Relaxed structures: Au6Zn8Ga

Films of Au6Zn8Ga were cut with (0001) or (10-11) faces. Each has the bulk's composition, and bare surfaces. Indices refer to the conventional cell of the ordered crystal (R-3). On the hexagonal axes of the simpler crystal in which Zn and Ga aren't told apart, (0001) is of the type {0001}. The in-plane lattice was held at the bulk's, and all atoms relaxed.

Au6Zn8Ga (R-3), relaxed in PBEsol:
{"group": "R-3", "cell": {"a": 7.405, "c": 16.077}, "sites": [["Au", "18f", 0, 0.6669, 0.6123], ["Ga", "3a", 0, 0, 0], ["Zn", "6c", 0, 0, 0.333], ["Zn", "18f", 0.0009, 0.3379, 0.8794]]}

Au6Zn8Ga (R-3), relaxed in r2SCAN+SOC:
{"group": "R-3", "cell": {"a": 7.431, "c": 16.118}, "sites": [["Au", "18f", 0.0002, 0.3337, 0.7214], ["Ga", "3a", 0, 0, 0], ["Zn", "6c", 0, 0, 0.3329], ["Zn", "18f", 0.001, 0.3388, 0.8795]]}

The (0001) surface of Au6Zn8Ga (R-3), 10.7 Å film, relaxed in r2SCAN:
30
Lattice="7.4352 0 0 -3.7176 6.439 0 0 0 22.2341" pbc="T T F"
Zn 1.184 2.124 6.64
Zn -2.47 4.352 6.64
Zn 1.286 6.402 6.64
Au 2.503 0.011 7.338
Au 6.174 2.162 7.338
Au 2.476 4.266 7.338
Zn 0 0 8.336
Ga 3.718 2.146 8.313
Zn 0 4.293 8.372
Au 4.927 0.017 9.426
Au 1.269 2.164 9.426
Au 4.957 4.258 9.426
Zn -1.184 2.121 10.261
Zn 2.473 4.353 10.261
Zn -1.289 6.404 10.261
Zn 5.007 0.035 11.974
Zn 1.245 2.086 11.974
Zn 4.902 4.318 11.974
Au -1.239 2.181 12.808
Au 2.449 4.275 12.808
Au -1.209 6.422 12.808
Zn 0 0 13.898
Zn 3.718 2.146 13.862
Ga 0 4.293 13.921
Au 1.242 2.173 14.896
Au -2.456 4.277 14.896
Au 1.215 6.428 14.896
Zn 2.432 0.037 15.594
Zn 6.187 2.087 15.594
Zn 2.534 4.315 15.594

The (0001) surface of Au6Zn8Ga (R-3), 10.7 Å film, relaxed in PBEsol:
30
Lattice="7.4048 0 0 -3.7024 6.4127 0 0 0 22.2341" pbc="T T F"
Zn 1.18 2.12 6.666
Zn -2.456 4.331 6.666
Zn 1.276 6.375 6.666
Au 2.492 0.015 7.406
Au 6.146 2.15 7.406
Au 2.47 4.248 7.406
Zn 0 0 8.361
Ga 3.702 2.138 8.383
Zn 0 4.275 8.396
Au 4.92 0.008 9.421
Au 1.249 2.148 9.421
Au 4.938 4.257 9.421
Zn -1.192 2.12 10.275
Zn 2.462 4.32 10.275
Zn -1.27 6.385 10.275
Zn 4.973 0.028 11.959
Zn 1.24 2.092 11.959
Zn 4.894 4.293 11.959
Au -1.236 2.156 12.813
Au 2.453 4.264 12.813
Au -1.217 6.405 12.813
Zn 3.702 2.138 13.839
Zn 0 0 13.873
Ga 0 4.275 13.851
Au 1.233 2.165 14.828
Au -2.444 4.262 14.828
Au 1.211 6.398 14.828
Zn 2.426 0.038 15.568
Zn 6.159 2.082 15.568
Zn 2.523 4.293 15.568

The (0001) surface of Au6Zn8Ga (R-3), 10.7 Å film, relaxed in r2SCAN+SOC:
30
Lattice="7.4305 0 0 -3.7152 6.435 0 0 0 22.2341" pbc="T T F"
Zn 1.18 2.126 6.657
Zn -2.464 4.35 6.657
Zn 1.284 6.394 6.657
Au 2.501 0.014 7.372
Au 6.168 2.159 7.372
Au 2.477 4.262 7.372
Zn 0 0 8.345
Ga 3.715 2.145 8.322
Zn 0 4.29 8.38
Au 4.927 0.019 9.424
Au 1.268 2.158 9.424
Au 4.951 4.258 9.424
Zn -1.183 2.125 10.268
Zn 2.467 4.348 10.268
Zn -1.284 6.397 10.268
Zn 4.999 0.038 11.966
Zn 1.249 2.087 11.966
Zn 4.898 4.31 11.966
Au -1.235 2.177 12.81
Au 2.447 4.277 12.81
Au -1.212 6.416 12.81
Zn 0 0 13.889
Zn 3.715 2.145 13.854
Ga 0 4.29 13.913
Au 1.238 2.173 14.862
Au -2.453 4.276 14.862
Au 1.214 6.421 14.862
Zn 2.431 0.041 15.577
Zn 6.18 2.085 15.577
Zn 2.535 4.309 15.577

The (10-11) surface of Au6Zn8Ga (R-3), 11.9 Å film, relaxed in r2SCAN:
30
Lattice="6.8987 -0.01 0 -2.883 6.2674 0 0 0 24.416" pbc="T T F"
Au 0.527 5.081 7.091
Zn 5.443 0.361 7.63
Zn 3.049 1.28 7.628
Zn -1.963 5.636 7.623
Au 0.635 1.951 7.826
Au 4.953 3 7.992
Zn 2.587 3.869 8.06
Ga 0.103 3.954 9.436
Zn 4.397 4.491 10.191
Au 2.054 5.485 10.21
Au 2.243 0.139 10.31
Zn -0.171 1.045 10.321
Zn 4.234 1.459 11.409
Zn 1.712 2.222 11.748
Au -0.696 3.159 11.811
Au 3.559 3.837 12.605
Zn 1.152 4.774 12.668
Zn -1.37 5.537 13.007
Au 3.504 0.59 14.106
Zn 3.035 5.952 14.095
Au 0.81 1.511 14.206
Zn 5.365 2.495 14.225
Ga 2.761 3.042 14.98
Zn 0.276 3.128 16.356
Au 4.809 3.986 16.424
Au 2.229 5.045 16.59
Zn 0.303 0.369 16.786
Zn 4.827 1.361 16.793
Zn -0.185 5.717 16.788
Au 2.337 1.916 17.325

The (10-11) surface of Au6Zn8Ga (R-3), 11.9 Å film, relaxed in PBEsol:
30
Lattice="6.8553 -0.0002 0 -2.856 6.2321 0 0 0 24.416" pbc="T T F"
Au 0.697 4.922 7.211
Zn 5.588 0.262 7.719
Zn -1.764 5.536 7.692
Zn 3.225 1.161 7.794
Au 0.823 1.887 7.867
Au 5.124 2.903 8.055
Zn 2.77 3.766 8.127
Ga 0.257 3.846 9.547
Zn 4.488 4.422 10.179
Au 2.317 0.111 10.291
Zn -0.118 1.035 10.297
Au 2.148 5.411 10.285
Zn 4.259 1.374 11.538
Zn 1.742 2.182 11.738
Au -0.679 3.106 11.865
Au 3.534 3.86 12.551
Zn 1.114 4.784 12.678
Zn -1.404 5.592 12.878
Au 3.395 0.623 14.124
Au 0.707 1.555 14.131
Zn 2.974 5.931 14.119
Zn 5.223 2.544 14.237
Ga 2.599 3.12 14.868
Zn 0.086 3.2 16.288
Au 4.587 4.063 16.361
Au 2.033 5.078 16.549
Zn -0.369 5.805 16.622
Zn 0.123 0.472 16.697
Zn 4.62 1.43 16.724
Au 2.159 2.043 17.205

The (10-11) surface of Au6Zn8Ga (R-3), 11.9 Å film, relaxed in r2SCAN+SOC:
30
Lattice="6.8758 0.002 0 -2.8626 6.2515 0 0 0 24.416" pbc="T T F"
Au 0.564 5.077 7.139
Zn 5.455 0.387 7.638
Zn 3.08 1.302 7.632
Zn -1.917 5.645 7.591
Au 0.669 1.965 7.829
Au 4.992 3.036 7.972
Zn 2.627 3.874 8.065
Ga 0.145 3.94 9.469
Zn 4.413 4.489 10.186
Au 2.085 5.494 10.204
Au 2.26 0.132 10.332
Zn -0.142 1.056 10.305
Zn 4.24 1.458 11.423
Zn 1.713 2.197 11.785
Au -0.685 3.148 11.824
Au 3.551 3.841 12.592
Zn 1.154 4.792 12.631
Zn -1.374 5.531 12.993
Au 3.469 0.606 14.084
Zn 3.008 5.934 14.11
Au 0.781 1.495 14.212
Zn 5.329 2.502 14.23
Ga 2.721 3.05 14.947
Zn 0.239 3.115 16.351
Au 4.751 3.955 16.444
Au 2.197 5.024 16.587
Zn 0.274 0.351 16.777
Zn 4.783 1.344 16.825
Zn -0.214 5.687 16.783
Au 2.303 1.913 17.277
